Relaxed structures: TiSnO4

A uniaxial stress strained TiSnO4 along [010]. Positive strain is tensile. Indices refer to the conventional cell of the ordered crystal (Pnc2). The atoms and the rest of the lattice relaxed, so that the only stress is the imposed one.

TiSnO4 (Pnc2), relaxed in PBEsol (SIESTA):
{"group": "Pnc2", "cell": {"a": 5.078, "b": 4.681, "c": 5.689}, "sites": [["O", "4c", 0.1595, 0.7398, 0.3875], ["O", "4c", 0.312, 0.2199, 0.1053], ["Sn", "2b", 0.5, 0, 0.826], ["Ti", "2a", 0, 0, 0.1884]]}

TiSnO4 (Pnc2), -0.8% uniaxial strain along [010], relaxed in PBE (VASP):
{"group": "Pnc2", "cell": {"a": 5.117, "b": 4.663, "c": 5.774}, "sites": [["O", "4c", 0.1599, 0.7387, 0.3815], ["O", "4c", 0.3166, 0.2209, 0.1092], ["Sn", "2b", 0.5, 0, 0.8332], ["Ti", "2a", 0, 0, 0.1854]]}

TiSnO4 (Pnc2), -0.8% uniaxial strain along [010], relaxed in PBEsol (SIESTA):
{"group": "Pnc2", "cell": {"a": 5.092, "b": 4.643, "c": 5.71}, "sites": [["O", "4c", 0.1591, 0.7402, 0.3871], ["O", "4c", 0.3122, 0.2209, 0.1056], ["Sn", "2b", 0.5, 0, 0.8278], ["Ti", "2a", 0, 0, 0.1869]]}

TiSnO4 (Pnc2), -1.6% uniaxial strain along [010], relaxed in PBE (VASP):
{"group": "Pnc2", "cell": {"a": 5.13, "b": 4.625, "c": 5.793}, "sites": [["O", "4c", 0.1596, 0.739, 0.3812], ["O", "4c", 0.3167, 0.2218, 0.1094], ["Sn", "2b", 0.5, 0, 0.8345], ["Ti", "2a", 0, 0, 0.1842]]}

TiSnO4 (Pnc2), -1.6% uniaxial strain along [010], relaxed in PBEsol (SIESTA):
{"group": "Pnc2", "cell": {"a": 5.105, "b": 4.605, "c": 5.733}, "sites": [["O", "4c", 0.1587, 0.7406, 0.3866], ["O", "4c", 0.3124, 0.2218, 0.1059], ["Sn", "2b", 0.5, 0, 0.8293], ["Ti", "2a", 0, 0, 0.1856]]}

TiSnO4 (Pnc2), -2.4% uniaxial strain along [010], relaxed in PBE (VASP):
{"group": "Pnc2", "cell": {"a": 5.144, "b": 4.587, "c": 5.813}, "sites": [["O", "4c", 0.1594, 0.7394, 0.381], ["O", "4c", 0.3168, 0.2226, 0.1096], ["Sn", "2b", 0.5, 0, 0.8358], ["Ti", "2a", 0, 0, 0.1831]]}

TiSnO4 (Pnc2), -2.4% uniaxial strain along [010], relaxed in PBEsol (SIESTA):
{"group": "Pnc2", "cell": {"a": 5.118, "b": 4.568, "c": 5.754}, "sites": [["O", "4c", 0.1584, 0.741, 0.3862], ["O", "4c", 0.3125, 0.2228, 0.1062], ["Sn", "2b", 0.5, 0, 0.8309], ["Ti", "2a", 0, 0, 0.1843]]}

TiSnO4 (Pnc2), -2.4% uniaxial strain along [010], other dimensions held, relaxed in PBE (VASP):
{"group": "Pnc2", "cell": {"a": 5.105, "b": 4.587, "c": 5.755}, "sites": [["O", "4c", 0.1598, 0.7396, 0.3832], ["O", "4c", 0.3163, 0.2232, 0.1082], ["Sn", "2b", 0.5, 0, 0.8339], ["Ti", "2a", 0, 0, 0.1834]]}

TiSnO4 (Pnc2), -2.4% uniaxial strain along [010], other dimensions held, relaxed in PBEsol (SIESTA):
{"group": "Pnc2", "cell": {"a": 5.078, "b": 4.568, "c": 5.69}, "sites": [["O", "4c", 0.1594, 0.7414, 0.3889], ["O", "4c", 0.3117, 0.2236, 0.1043], ["Sn", "2b", 0.5, 0, 0.8285], ["Ti", "2a", 0, 0, 0.1851]]}
